Relaxed structures: Ge2SiC

One point defect at a time was put into Ge2SiC: Ge-on-Si antisite (next to 4 C); Ge vacancy (next to 1 C); Ge vacancy (next to 3 Ge and 1 Si). The perfect cell has 32 atoms. Its lattice was held, and the atoms relaxed.

A neutral Ge-on-Si antisite (next to 4 C) in Ge2SiC (P3m1), 32-atom cell, relaxed in PBEsol:
{"group": "P3m1", "cell": {"a": 6.99, "c": 12.052}, "sites": [["C", "1a", 0, 0, 0.6793], ["C", "1b", "1/3", "2/3", 0.8845], ["C", "3d", 0.3498, 0.1749, 0.8873], ["C", "3d", 0.5007, 0.0014, 0.6837], ["Ge", "1a", 0, 0, 0.8447], ["Ge", "1b", "1/3", "2/3", 0.0503], ["Ge", "1b", "1/3", "2/3", 0.4304], ["Ge", "1b", "1/3", "2/3", 0.6357], ["Ge", "1c", "2/3", "1/3", 0.3372], ["Ge", "3d", 0.1675, 0.3349, 0.3324], ["Ge", "3d", 0.3303, 0.1651, 0.4294], ["Ge", "3d", 0.3333, 0.1667, 0.6333], ["Ge", "3d", 0.3377, 0.1688, 0.0528], ["Si", "1c", "2/3", "1/3", 0.1444], ["Si", "3d", 0.1667, 0.3335, 0.1377], ["Si", "3d", 0.5029, 0.0058, 0.8414]]}

A neutral Ge vacancy (next to 1 C) in Ge2SiC (P3m1), 32-atom cell, relaxed in PBEsol:
{"group": "P3m1", "cell": {"a": 6.99, "c": 12.052}, "sites": [["C", "1a", 0, 0, 0.8746], ["C", "1c", "2/3", "1/3", 0.6862], ["C", "3d", 0.1688, 0.3377, 0.6871], ["C", "3d", 0.5012, 0.0025, 0.8908], ["Ge", "1a", 0, 0, 0.4398], ["Ge", "1a", 0, 0, 0.6482], ["Ge", "1b", "1/3", "2/3", 0.3352], ["Ge", "3d", 0.0009, 0.5005, 0.6354], ["Ge", "3d", 0.3211, 0.1605, 0.3227], ["Ge", "3d", 0.5061, 0.0121, 0.4281], ["Ge", "3d", 0.508, 0.0161, 0.0583], ["Si", "1b", "1/3", "2/3", 0.1388], ["Si", "1c", "2/3", "1/3", 0.8452], ["Si", "3d", 0.1628, 0.3257, 0.8474], ["Si", "3d", 0.2415, 0.1207, 0.1237]]}

A neutral Ge vacancy (next to 3 Ge and 1 Si) in Ge2SiC (P3m1), 32-atom cell, relaxed in PBEsol:
{"group": "P3m1", "cell": {"a": 6.99, "c": 12.052}, "sites": [["C", "1b", "1/3", "2/3", 0.6816], ["C", "1c", "2/3", "1/3", 0.8873], ["C", "3d", 0.1655, 0.331, 0.8862], ["C", "3d", 0.3346, 0.1673, 0.6825], ["Ge", "1c", "2/3", "1/3", 0.0538], ["Ge", "1c", "2/3", "1/3", 0.4242], ["Ge", "1c", "2/3", "1/3", 0.6303], ["Ge", "3d", 0.0209, 0.5104, 0.34], ["Ge", "3d", 0.1274, 0.2548, 0.4222], ["Ge", "3d", 0.1551, 0.3103, 0.0528], ["Ge", "3d", 0.1666, 0.3333, 0.627], ["Si", "1a", 0, 0, 0.1745], ["Si", "1b", "1/3", "2/3", 0.8401], ["Si", "3d", 0.0077, 0.5038, 0.1419], ["Si", "3d", 0.3329, 0.1665, 0.8391]]}
